Lu12AsPS8 (Amm2)

Lu12AsPS8 was modelled from Sc6AsS4 (Cmcm) by replacing Sc by Lu, then replacing 50% of the As by P in an ordered pattern.

r2SCAN: meta-GGA DFT (our DFT code), gave the structure
HSE06: hybrid DFT (our DFT code), relaxed for itself
PBEsol: plane-wave DFT (our DFT code), relaxed for itself

Computing times, on virtual CPUs of a shared AMD EPYC server
Method | k-points | One run
r2SCAN (our DFT code) | 9×9×2 | 2 min on 6 CPUs
r2SCAN (VASP) | 9×9×2 | not given
PBEsol (our DFT code) | 9×9×2 | 5 min on 2 CPUs
r2SCAN+rVV10 (our DFT code) | 9×9×2 | 66 s on 4 CPUs
HSE06 (our DFT code) | 9×9×2 | 2.3 min on 16 CPUs
HISS (our DFT code) | 9×9×2 | 2.5 min on 16 CPUs
One run is the wall time to compute the 22-atom cell from scratch, at fixed geometry with those k-points, plus any analysis of its bands, orbitals and charges, which differs between methods.

A machine-learned potential finds that this structure, once disturbed, distorts and gains at least 6 meV per atom. The formation energy's elemental references include orthorhombic P and the S8 molecule. HSE06 tends to make a metal's bands too wide and its moments too large, so a GGA is often nearer to measurement. The density of states is a broadened average over interpolated bands, and can be 20% or more from the value at the Fermi level itself. The k-mesh alone can make changes of about 3% in the density of states, so its trend here is hardly resolved.

Method | Formation energy (eV/atom) | Volume per atom (Å³) | Density of states within 0.4 eV of E_F (states/eV per atom)
r2SCAN | −1.822 | 20.37 | 0.47
HSE06 | −1.742 | 20.63 | 0.40
PBEsol | −1.696 | 19.71 | 0.50

It has no band gap in r2SCAN, and the states at the Fermi level are mainly Lu d. It has none in HSE06 or HISS either.

At 0 K, the machine-learned potential PET-OMAD-S finds a vibration that is very soft or unstable.

data_Lu12AsPS8
_symmetry_space_group_name_H-M 'Amm2'
_symmetry_Int_Tables_number 38
_cell_length_a 19.29
_cell_length_b 3.755
_cell_length_c 12.373
_cell_angle_alpha 90
_cell_angle_beta 90
_cell_angle_gamma 90
loop_
_atom_site_label
_atom_site_fract_x
_atom_site_fract_y
_atom_site_fract_z
S1 0.3759 0 0.0824
S2 0.1264 0 0.9168
S3 0.2885 0 0.3577
S4 0.214 0 0.6419
Lu1 0.2512 0 0.9998
Lu2 0.5 0 0.1649
Lu3 0 0 0.8427
Lu4 0.1566 0 0.272
Lu5 0.3464 0 0.7281
Lu6 0.4176 0 0.4411
Lu7 0.0848 0 0.5564
P1 0.5 0 0.8233
As1 0 0 0.1766